Relaxed structures: KBaSb

Superlattices of KBaSb and CsBaSb were built with (0001) interfaces. Each has n planes of K and then n of Cs, and n was varied. Indices refer to the conventional cell of the ordered crystal (P63/mmc). Each stands free: its atoms and lattice relaxed, so the two kinds of layer share one in-plane lattice. The two pure crystals are given unstrained, in the same structure.

KBaSb (P63/mmc), relaxed in HSE06 (our DFT code):
{"group": "P6_3/mmc", "cell": {"a": 6.031, "c": 7.441}, "sites": [["Ba", "2c", "1/3", "2/3", 0.25], ["K", "2a", 0, 0, 0], ["Sb", "2d", "1/3", "2/3", 0.75]]}

KBaSb (P63/mmc), relaxed in PBEsol (our DFT code):
{"group": "P6_3/mmc", "cell": {"a": 5.951, "c": 7.309}, "sites": [["Ba", "2c", "1/3", "2/3", 0.25], ["K", "2a", 0, 0, 0], ["Sb", "2d", "1/3", "2/3", 0.75]]}

KBaSb (P63/mmc), relaxed in TPSS (VASP):
{"group": "P6_3/mmc", "cell": {"a": 6.059, "c": 7.462}, "sites": [["Ba", "2c", "1/3", "2/3", 0.25], ["K", "2a", 0, 0, 0], ["Sb", "2d", "1/3", "2/3", 0.75]]}

KBaSb (P63/mmc), relaxed in HSEsol (our DFT code):
{"group": "P6_3/mmc", "cell": {"a": 5.961, "c": 7.328}, "sites": [["Ba", "2c", "1/3", "2/3", 0.25], ["K", "2a", 0, 0, 0], ["Sb", "2d", "1/3", "2/3", 0.75]]}

KBaSb (P63/mmc), relaxed in vdW-DF-C09 (SIESTA):
{"group": "P6_3/mmc", "cell": {"a": 5.96, "c": 7.279}, "sites": [["Ba", "2c", "1/3", "2/3", 0.25], ["K", "2a", 0, 0, 0], ["Sb", "2d", "1/3", "2/3", 0.75]]}

CsKBa2Sb2 (P-3m1), 1 + 1 superlattice, relaxed in PBEsol (our DFT code):
{"group": "P-3m1", "cell": {"a": 6.023, "c": 7.406}, "sites": [["Ba", "2d", "1/3", "2/3", 0.2553], ["Cs", "1a", 0, 0, 0], ["K", "1b", 0, 0, 0.5], ["Sb", "2d", "1/3", "2/3", 0.7412]]}

CsKBa2Sb2 (P-3m1), 1 + 1 superlattice, relaxed in r2SCAN (our DFT code):
{"group": "P-3m1", "cell": {"a": 6.117, "c": 7.576}, "sites": [["Ba", "2d", "1/3", "2/3", 0.258], ["Cs", "1a", 0, 0, 0], ["K", "1b", 0, 0, 0.5], ["Sb", "2d", "1/3", "2/3", 0.7403]]}

CsKBa2Sb2 (P-3m1), 1 + 1 superlattice, relaxed in TPSS (VASP):
{"group": "P-3m1", "cell": {"a": 6.138, "c": 7.581}, "sites": [["Ba", "2d", "1/3", "2/3", 0.2577], ["Cs", "1a", 0, 0, 0], ["K", "1b", 0, 0, 0.5], ["Sb", "2d", "1/3", "2/3", 0.7411]]}

CsKBa2Sb2 (P-3m1), 1 + 1 superlattice, relaxed in HSEsol (our DFT code):
{"group": "P-3m1", "cell": {"a": 6.038, "c": 7.429}, "sites": [["Ba", "2d", "1/3", "2/3", 0.256], ["Cs", "1a", 0, 0, 0], ["K", "1b", 0, 0, 0.5], ["Sb", "2d", "1/3", "2/3", 0.7414]]}

CsKBa2Sb2 (P-3m1), 1 + 1 superlattice, relaxed in vdW-DF-C09 (SIESTA):
{"group": "P-3m1", "cell": {"a": 6.034, "c": 7.356}, "sites": [["Ba", "2d", "1/3", "2/3", 0.2541], ["Cs", "1a", 0, 0, 0], ["K", "1b", 0, 0, 0.5], ["Sb", "2d", "1/3", "2/3", 0.7419]]}

CsKBa2Sb2 (P-6m2), 2 + 2 superlattice, relaxed in PBEsol (our DFT code):
{"group": "P-6m2", "cell": {"a": 6.027, "c": 14.782}, "sites": [["Ba", "1c", "1/3", "2/3", 0], ["Ba", "1d", "1/3", "2/3", 0.5], ["Ba", "2i", "2/3", "1/3", 0.254], ["Cs", "2g", 0, 0, 0.1277], ["K", "2g", 0, 0, 0.3781], ["Sb", "1e", "2/3", "1/3", 0], ["Sb", "1f", "2/3", "1/3", 0.5], ["Sb", "2h", "1/3", "2/3", 0.2562]]}

CsKBa2Sb2 (P-6m2), 2 + 2 superlattice, relaxed in r2SCAN (our DFT code):
{"group": "P-6m2", "cell": {"a": 6.121, "c": 15.113}, "sites": [["Ba", "1c", "1/3", "2/3", 0], ["Ba", "1d", "1/3", "2/3", 0.5], ["Ba", "2i", "2/3", "1/3", 0.2557], ["Cs", "2g", 0, 0, 0.1282], ["K", "2g", 0, 0, 0.3783], ["Sb", "1e", "2/3", "1/3", 0], ["Sb", "1f", "2/3", "1/3", 0.5], ["Sb", "2h", "1/3", "2/3", 0.2572]]}

CsKBa2Sb2 (P-6m2), 2 + 2 superlattice, relaxed in HSEsol (our DFT code):
{"group": "P-6m2", "cell": {"a": 6.042, "c": 14.83}, "sites": [["Ba", "1c", "1/3", "2/3", 0], ["Ba", "1d", "1/3", "2/3", 0.5], ["Ba", "2i", "2/3", "1/3", 0.2545], ["Cs", "2g", 0, 0, 0.1276], ["K", "2g", 0, 0, 0.378], ["Sb", "1e", "2/3", "1/3", 0], ["Sb", "1f", "2/3", "1/3", 0.5], ["Sb", "2h", "1/3", "2/3", 0.2561]]}

CsBaSb (P63/mmc), unstable to distortion according to a learned potential, relaxed in PBEsol (our DFT code):
{"group": "P6_3/mmc", "cell": {"a": 6.11, "c": 7.445}, "sites": [["Ba", "2c", "1/3", "2/3", 0.25], ["Cs", "2a", 0, 0, 0], ["Sb", "2d", "1/3", "2/3", 0.75]]}

CsBaSb (P63/mmc), unstable to distortion according to a learned potential, relaxed in r2SCAN (our DFT code):
{"group": "P6_3/mmc", "cell": {"a": 6.219, "c": 7.617}, "sites": [["Ba", "2c", "1/3", "2/3", 0.25], ["Cs", "2a", 0, 0, 0], ["Sb", "2d", "1/3", "2/3", 0.75]]}

CsBaSb (P63/mmc), unstable to distortion according to a learned potential, relaxed in TPSS (VASP):
{"group": "P6_3/mmc", "cell": {"a": 6.229, "c": 7.626}, "sites": [["Ba", "2c", "1/3", "2/3", 0.25], ["Cs", "2a", 0, 0, 0], ["Sb", "2d", "1/3", "2/3", 0.75]]}

CsBaSb (P63/mmc), unstable to distortion according to a learned potential, relaxed in HSEsol (our DFT code):
{"group": "P6_3/mmc", "cell": {"a": 6.128, "c": 7.465}, "sites": [["Ba", "2c", "1/3", "2/3", 0.25], ["Cs", "2a", 0, 0, 0], ["Sb", "2d", "1/3", "2/3", 0.75]]}

CsBaSb (P63/mmc), unstable to distortion according to a learned potential, relaxed in vdW-DF-C09 (SIESTA):
{"group": "P6_3/mmc", "cell": {"a": 6.114, "c": 7.4}, "sites": [["Ba", "2c", "1/3", "2/3", 0.25], ["Cs", "2a", 0, 0, 0], ["Sb", "2d", "1/3", "2/3", 0.75]]}
